Relaxed structures: Bi2Ge3O9

Biaxial strain was applied to Bi2Ge3O9 in the (0001) plane. Positive strain is tensile. The atoms and the rest of the lattice relaxed, so that the only stress is the imposed one.

Bi2Ge3O9 (P63/m), relaxed in r2SCAN (VASP):
{"group": "P6_3/m", "cell": {"a": 6.993, "c": 9.913}, "sites": [["Bi", "4f", "1/3", "2/3", 0.0283], ["Ge", "6h", 0.075, 0.7824, 0.75], ["O", "6h", 0.0666, 0.7992, 0.25], ["O", "12i", 0.0779, 0.6494, 0.6026]]}

Bi2Ge3O9 (P63/m), relaxed in PBEsol (VASP):
{"group": "P6_3/m", "cell": {"a": 6.939, "c": 9.973}, "sites": [["Bi", "4f", "1/3", "2/3", 0.0293], ["Ge", "6h", 0.0738, 0.7797, 0.75], ["O", "6h", 0.066, 0.7948, 0.25], ["O", "12i", 0.073, 0.6441, 0.6027]]}

Bi2Ge3O9 (P63/m), +0.5% biaxial strain in the (0001) plane, relaxed in r2SCAN (VASP):
{"group": "P6_3/m", "cell": {"a": 7.029, "c": 9.876}, "sites": [["Bi", "4f", "1/3", "2/3", 0.0276], ["Ge", "6h", 0.075, 0.7835, 0.75], ["O", "6h", 0.0666, 0.8005, 0.25], ["O", "12i", 0.0787, 0.6507, 0.6024]]}

Bi2Ge3O9 (P63/m), +0.5% biaxial strain in the (0001) plane, relaxed in PBEsol (VASP):
{"group": "P6_3/m", "cell": {"a": 6.974, "c": 9.933}, "sites": [["Bi", "4f", "1/3", "2/3", 0.0285], ["Ge", "6h", 0.0738, 0.7809, 0.75], ["O", "6h", 0.0659, 0.7961, 0.25], ["O", "12i", 0.0737, 0.6453, 0.6025]]}

Bi2Ge3O9 (P63/m), +1% biaxial strain in the (0001) plane, relaxed in r2SCAN (VASP):
{"group": "P6_3/m", "cell": {"a": 7.063, "c": 9.835}, "sites": [["Bi", "4f", "1/3", "2/3", 0.027], ["Ge", "6h", 0.0753, 0.7848, 0.75], ["O", "6h", 0.0667, 0.802, 0.25], ["O", "12i", 0.0797, 0.652, 0.6022]]}

Bi2Ge3O9 (P63/m), +1% biaxial strain in the (0001) plane, relaxed in PBEsol (VASP):
{"group": "P6_3/m", "cell": {"a": 7.009, "c": 9.896}, "sites": [["Bi", "4f", "1/3", "2/3", 0.0277], ["Ge", "6h", 0.0737, 0.7819, 0.75], ["O", "6h", 0.0658, 0.7974, 0.25], ["O", "12i", 0.0744, 0.6463, 0.6024]]}

Bi2Ge3O9 (P63/m), +1.5% biaxial strain in the (0001) plane, relaxed in r2SCAN (VASP):
{"group": "P6_3/m", "cell": {"a": 7.098, "c": 9.796}, "sites": [["Bi", "4f", "1/3", "2/3", 0.0264], ["Ge", "6h", 0.0756, 0.7861, 0.75], ["O", "6h", 0.067, 0.8034, 0.25], ["O", "12i", 0.0808, 0.6535, 0.602]]}

Bi2Ge3O9 (P63/m), +1.5% biaxial strain in the (0001) plane, relaxed in PBEsol (VASP):
{"group": "P6_3/m", "cell": {"a": 7.044, "c": 9.858}, "sites": [["Bi", "4f", "1/3", "2/3", 0.0269], ["Ge", "6h", 0.0737, 0.783, 0.75], ["O", "6h", 0.0658, 0.7987, 0.25], ["O", "12i", 0.0751, 0.6476, 0.6022]]}

Bi2Ge3O9 (P63/m), +1.5% biaxial strain in the (0001) plane, other dimensions held, relaxed in r2SCAN (VASP):
{"group": "P6_3/m", "cell": {"a": 7.098, "c": 9.912}, "sites": [["Bi", "4f", "1/3", "2/3", 0.0233], ["Ge", "6h", 0.0741, 0.7848, 0.75], ["O", "6h", 0.0658, 0.8027, 0.25], ["O", "12i", 0.08, 0.6528, 0.6034]]}

Bi2Ge3O9 (P63/m), +1.5% biaxial strain in the (0001) plane, other dimensions held, relaxed in PBEsol (VASP):
{"group": "P6_3/m", "cell": {"a": 7.044, "c": 9.975}, "sites": [["Bi", "4f", "1/3", "2/3", 0.0238], ["Ge", "6h", 0.072, 0.7816, 0.75], ["O", "6h", 0.0644, 0.7978, 0.25], ["O", "12i", 0.0743, 0.6469, 0.6035]]}
